Trigonal KAg3O2 from first principles

This crystal was built from CsAg3O2 (P-3m1; itself made from CsCu3O2 by substitution) by replacing Cs by K.

We optimised the atoms and lattice with plane-wave PBE in Quantum ESPRESSO, keeping the symmetry. We then ran the hybrid HSE06@PBE (GPAW) and LAK (VASP) on the result. For comparison we relaxed it with the machine-learned potential MACE-MPA-0.

Computing times, on virtual CPUs of a shared server
Method | k-points | One run
PBE (Quantum ESPRESSO) | 5×5×4 | 4.3 min on 1 CPU
LAK (VASP) | 5×5×4 | not given
HSE06@PBE (GPAW) | 3×3×2 | not given
MACE-MPA-0 | n/a | under 1 s on 1 CPU
One run is the wall time to compute the 6-atom cell from scratch, at fixed geometry with those k-points, plus any analysis of its bands, orbitals and charges, which differs between methods.

A machine-learned potential finds that this structure, once disturbed, distorts and gains at least 37 meV per atom.

The crystal is trigonal (P-3m1). Its primitive cell in extended XYZ format, in Å:
6
Lattice="5.7719 0 0 -2.886 4.9986 0 0 0 4.9769" pbc="T T T"
O 2.886 1.666 3.725
O 0 3.332 1.252
Ag 1.443 2.499 0
Ag -1.443 2.499 0
Ag 2.886 0 0
K 0 0 2.488

Property | Method and value
Band gap (eV) | PBE gives 1.23, HSE06@PBE gives 2.34, LAK gives 1.44
Formation energy (eV/atom) | PBE gives −0.351, MACE-MPA-0 gives −0.441
Volume per atom (Å³) | PBE gives 23.93, MACE-MPA-0 gives 23.49

In PBE the gap is indirect; the valence edge is mainly O p and Ag d; the conduction edge is mainly O p and Ag d. Local-orbital revPBE in the program SIESTA disagrees on the volume per atom, giving 26.33 Å³.

At 0 K, MACE-MPA-0 finds it unstable, with imaginary vibration at the zone centre (down to 36i cm⁻¹).